Relaxed structures: Cr2O3

In Cr2O3, every Cr atom was replaced by Ti, V, Fe or Ga. Each began in the structure of Cr2O3, and the atoms and the lattice relaxed within its symmetry.

V2O3 (R-3c), spin-polarized, relaxed in LDA (VASP):
{"group": "R-3c", "cell": {"a": 4.707, "c": 14.152}, "sites": [["O", "18e", 0, 0.3293, 0.25], ["V", "12c", 0, 0, 0.1607]]}

V2O3 (R-3c), held on the lattice of Cr2O3, spin-polarized, relaxed in LDA (VASP):
{"group": "R-3c", "cell": {"a": 4.71, "c": 13.835}, "sites": [["O", "18e", 0, 0.332, 0.25], ["V", "12c", 0, 0, 0.1607]]}
